Trigonal Zn2SnTe3 from first principles

This crystal was derived from Zn2GeS3 (P3m1) by replacing S by Se, then replacing Se by Te, then replacing Ge by Sn.

Structure relaxed by rev-vdW-DF2 in the program VASP. Also run on that structure: the hybrid HSE06@PBE (GPAW) and r2SCAN (GPAW).

Computing times, on virtual CPUs of a shared server
Method | k-points | One run
rev-vdW-DF2 (VASP) | 6×6×2 | not given
r2SCAN (GPAW) | 6×6×2 | 9.8 min on 2 CPUs
HSE06@PBE (GPAW) | 4×4×1 | 2.2 min on 2 CPUs
One run is the wall time to compute the 6-atom cell from scratch, at fixed geometry with those k-points, plus any analysis of its bands, orbitals and charges, which differs between methods.

A machine-learned potential finds that this structure, once disturbed, distorts and gains at least 50 meV per atom. The HSE06@PBE k-mesh misses a band edge, which was reached by a step of 0.21 eV along the rev-vdW-DF2 bands. Spin-orbit coupling is left out of the properties listed below, though the crystal holds Te. In rev-vdW-DF2, the valence edge lies off the points of symmetry and was only roughly located, which at times puts the hole mass 10% or more off.

data_Zn2SnTe3
_symmetry_space_group_name_H-M 'P3m1'
_symmetry_Int_Tables_number 156
_cell_length_a 4.354
_cell_length_b 4.354
_cell_length_c 12.258
_cell_angle_alpha 90
_cell_angle_beta 90
_cell_angle_gamma 120
loop_
_atom_site_label
_atom_site_fract_x
_atom_site_fract_y
_atom_site_fract_z
Te1 0 0 0.2891
Te2 0.6667 0.3333 0.5816
Te3 0.3333 0.6667 0.8701
Zn1 0.6667 0.3333 0.3584
Zn2 0.3333 0.6667 0.646
Sn1 0 0 0.0049

Band gap (eV): rev-vdW-DF2 gives 0.42, HSE06@PBE gives 1.08, r2SCAN gives 0.61
Formation energy (eV/atom): rev-vdW-DF2 gives −0.254
Volume per atom (Å³): rev-vdW-DF2 gives 33.53
Harmonic-mean hole mass (m_e): rev-vdW-DF2 gives 0.35, r2SCAN gives 0.36

In rev-vdW-DF2 the gap is indirect; the valence edge is mainly Te p; the conduction edge is mainly Sn p and Te p. LDA in the program GPAW disagrees on the volume per atom, giving 31.03 Å³.